MoCuO4 (I41md)

MoCuO4 was built from IrCuO4 (I41md) by replacing Ir by Mo.

The geometry is from r2SCAN (our DFT code, 500 eV cutoff) under symmetry constraints. Single-point runs followed with the hybrid HSE06 (our DFT code). Values from PBEsol (our DFT code) and the machine-learned potential MACE-MPA-0 follow a separate relaxation.

Computing times, on virtual CPUs of a shared AMD EPYC server
Method | k-points | One run
r2SCAN (our DFT code) | 8×8×8 | 3.5 min on 1 CPU
r2SCAN (VASP) | 8×8×8 | not given
PBEsol (our DFT code) | 8×8×8 | 2.2 min on 1 CPU
r2SCAN+rVV10 (our DFT code) | 8×8×8 | 2.4 min on 1 CPU
HSEsol (our DFT code) | 4×4×4 | 2.2 min on 2 CPUs
HSE06 (our DFT code) | 8×8×8 | 2.7 min on 16 CPUs
MACE-MPA-0 | n/a | under 1 s on 1 CPU
PBEsol+DMFT (w2dynamics) | 8×8×8 | not given
One run is the wall time to compute the 12-atom cell from scratch, at fixed geometry with those k-points, plus any analysis of its bands, orbitals and charges, which differs between methods. DMFT's k-points and times are for primitive cells, which can have fewer atoms, and one run covers its bands and all the iterations of its loop.

A machine-learned potential finds that this structure, once disturbed, distorts and gains at least 21 meV per atom. Bulk MoCuO4 was computed with parallel spins. At its relaxed geometry under PBEsol, the lower of two antiparallel starts ends about 30 meV per magnetic atom higher, and no other order was tried.

Method | Band gap (eV) | Formation energy (eV/atom) | Spin moment per atom (μB) | Volume per atom (Å³)
r2SCAN | 0.56 | −1.536 | 0.17 | 10.78
HSE06 | 1.90 | n/a | 0.17 | n/a
PBEsol | 0.11 | −1.413 | 0.17 | 10.63
MACE-MPA-0 | n/a | n/a | n/a | 11.09

In r2SCAN the valence edge is mainly Cu d and O p; the conduction edge is mainly Cu d and O p. Dynamical mean-field theory (PBEsol+DMFT in w2dynamics; U = 9.4 eV and J = 0.98 eV on Cu d; U = 3.7 eV and J = 0.53 eV on Mo d; a static U of 8 eV on O p) describes the paramagnet at 600 K. Such results depend on U and J, and a gap is typically 0.6 eV off. The paramagnet is an insulator, whose states are 48% Cu and Mo d just below the gap and 75% just above. It has a gap of about 1.4 eV and unscreened d moments of up to 0.9 μB.

A sample of this composition has been made, with a cell that fits P-1 (Tali et al., 1991).

At 0 K, MACE-MPA-0 finds it unstable, with imaginary vibration at the zone centre (down to 49i cm⁻¹).

data_MoCuO4
_symmetry_space_group_name_H-M 'I41md'
_symmetry_Int_Tables_number 109
_cell_length_a 6.618
_cell_length_b 6.618
_cell_length_c 5.906
_cell_angle_alpha 90
_cell_angle_beta 90
_cell_angle_gamma 90
loop_
_atom_site_label
_atom_site_fract_x
_atom_site_fract_y
_atom_site_fract_z
O1 0.2991 0 0.2306
O2 0 0.1899 0.0029
Cu1 0 0 0.7368
Mo1 0 0 0.2244